Relaxed structures: Sr3RuO6

A uniaxial stress strained Sr3RuO6 along [100]. Positive strain is tensile. Indices refer to the conventional cell of the ordered crystal (C2/m). The atoms and the rest of the lattice relaxed, so that the only stress is the imposed one.

Sr3RuO6 (C2/m), -0.5% uniaxial strain along [100], spin-polarized, relaxed in r2SCAN (VASP):
{"group": "C2/m", "cell": {"a": 9.959, "b": 5.876, "c": 5.994, "beta": 123.21}, "sites": [["O", "4i", 0.212, 0.5, 0.815], ["O", "8j", 0.0623, 0.2698, 0.3449], ["Ru", "2d", 0, 0.5, 0.5], ["Sr", "2a", 0, 0, 0], ["Sr", "4i", 0.2418, 0, 0.721]]}

Sr3RuO6 (C2/m), -0.5% uniaxial strain along [100], spin-polarized, relaxed in PBEsol (VASP):
{"group": "C2/m", "cell": {"a": 9.884, "b": 5.833, "c": 5.957, "beta": 122.96}, "sites": [["O", "4i", 0.2121, 0.5, 0.817], ["O", "8j", 0.0635, 0.2689, 0.3458], ["Ru", "2d", 0, 0.5, 0.5], ["Sr", "2a", 0, 0, 0], ["Sr", "4i", 0.2418, 0, 0.7199]]}

Sr3RuO6 (C2/m), -1% uniaxial strain along [100], spin-polarized, relaxed in r2SCAN (VASP):
{"group": "C2/m", "cell": {"a": 9.909, "b": 5.878, "c": 5.99, "beta": 122.93}, "sites": [["O", "4i", 0.2117, 0.5, 0.8145], ["O", "8j", 0.0627, 0.2695, 0.3451], ["Ru", "2d", 0, 0.5, 0.5], ["Sr", "2a", 0, 0, 0], ["Sr", "4i", 0.2411, 0, 0.7202]]}

Sr3RuO6 (C2/m), -1% uniaxial strain along [100], spin-polarized, relaxed in PBEsol (VASP):
{"group": "C2/m", "cell": {"a": 9.834, "b": 5.834, "c": 5.954, "beta": 122.69}, "sites": [["O", "4i", 0.2117, 0.5, 0.8164], ["O", "8j", 0.0639, 0.2686, 0.3459], ["Ru", "2d", 0, 0.5, 0.5], ["Sr", "2a", 0, 0, 0], ["Sr", "4i", 0.241, 0, 0.7192]]}

Sr3RuO6 (C2/m), -1.5% uniaxial strain along [100], spin-polarized, relaxed in r2SCAN (VASP):
{"group": "C2/m", "cell": {"a": 9.859, "b": 5.879, "c": 5.987, "beta": 122.65}, "sites": [["O", "4i", 0.2114, 0.5, 0.8138], ["O", "8j", 0.0631, 0.2692, 0.3452], ["Ru", "2d", 0, 0.5, 0.5], ["Sr", "2a", 0, 0, 0], ["Sr", "4i", 0.2403, 0, 0.7194]]}

Sr3RuO6 (C2/m), -1.5% uniaxial strain along [100], spin-polarized, relaxed in PBEsol (VASP):
{"group": "C2/m", "cell": {"a": 9.784, "b": 5.835, "c": 5.951, "beta": 122.41}, "sites": [["O", "4i", 0.2114, 0.5, 0.8158], ["O", "8j", 0.0643, 0.2683, 0.346], ["Ru", "2d", 0, 0.5, 0.5], ["Sr", "2a", 0, 0, 0], ["Sr", "4i", 0.2402, 0, 0.7184]]}

Sr3RuO6 (C2/m), -1.5% uniaxial strain along [100], other dimensions held, spin-polarized, relaxed in r2SCAN (VASP):
{"group": "C2/m", "cell": {"a": 9.859, "b": 5.875, "c": 5.971, "beta": 123.09}, "sites": [["O", "4i", 0.2124, 0.5, 0.8158], ["O", "8j", 0.0627, 0.2695, 0.3447], ["Ru", "2d", 0, 0.5, 0.5], ["Sr", "2a", 0, 0, 0], ["Sr", "4i", 0.2413, 0, 0.7213]]}

Sr3RuO6 (C2/m), -1.5% uniaxial strain along [100], other dimensions held, spin-polarized, relaxed in PBEsol (VASP):
{"group": "C2/m", "cell": {"a": 9.784, "b": 5.831, "c": 5.933, "beta": 122.83}, "sites": [["O", "4i", 0.2124, 0.5, 0.8178], ["O", "8j", 0.0639, 0.2686, 0.3456], ["Ru", "2d", 0, 0.5, 0.5], ["Sr", "2a", 0, 0, 0], ["Sr", "4i", 0.2412, 0, 0.7202]]}
